Computed properties of ScPt6Cu (P4/mmm)

ScPt6Cu was built from ScPt6Zn (P4/mmm) by replacing Zn by Cu.

The DFT code relaxed the cell in r2SCAN, with the DFT code's soft PAW datasets, plane waves to 500 eV, Gaussian smearing of 0.1 eV. A copy was also relaxed with the hybrid HSE06 and PBEsol.

Computing times, on virtual CPUs of a shared Intel Xeon server
Method | k-points | One run
r2SCAN | 10×10×5 | 2.1 min on 1 CPU
PBEsol | 10×10×5 | 52 s on 1 CPU
r2SCAN+SOC | 10×10×5 | 2.4 min on 2 CPUs
HSE06 | 8×8×4 | 76 s on 6 CPUs
One run is the wall time to compute the 8-atom cell from scratch, at fixed geometry with those k-points, plus any analysis of its bands, orbitals and charges, which differs between methods.

The resistivity is only the part that phonons cause in a perfect, ordered crystal, by the Boltzmann equation with harmonic phonons and no thermal expansion. In tests, half of 74 compounds measured 1.1 to 2 times r2SCAN's value, or 1.2 to 2.1 times PBEsol's, in part from their defects. A quarter measured more, carbides often several times as much, and a few about a third less than was computed. Spin-orbit coupling is left out, and can matter with Pt: in tests with Ta, W, Re, Ir and Pt, leaving it out put the resistivity 4 to 36% low. The mean over directions is the inverse of the mean conductivity, and is near a polycrystal's value. HSE06 tends to make a metal's bands too wide and its moments too large, so a GGA is often nearer to measurement.

The crystal is tetragonal, P4/mmm (No. 123), with a = 3.921 Å, c = 7.858 Å. Its sites are Sc 1a (0, 0, 0); Cu 1b (0, 0, 1/2); Pt 1c (1/2, 1/2, 0), 1d (1/2, 1/2, 1/2), 4i (0, 1/2, 0.257).

Property | Method and value
Formation energy (eV/atom) | r2SCAN gives −0.625, HSE06 gives −0.684, PBEsol gives −0.576
Volume per atom (Å³) | r2SCAN gives 15.10, HSE06 gives 15.02, PBEsol gives 14.82
Resistivity from phonons at 300 K (mean over directions), in μΩ cm | r2SCAN gives 16.7, PBEsol gives 14.9
Bulk modulus (GPa) | PBEsol gives 241

It has no band gap in r2SCAN, and the states at the Fermi level are mainly Pt d. It has none in HSE06 either.

At 0 K, r2SCAN finds no imaginary vibration in a supercell of 144 atoms.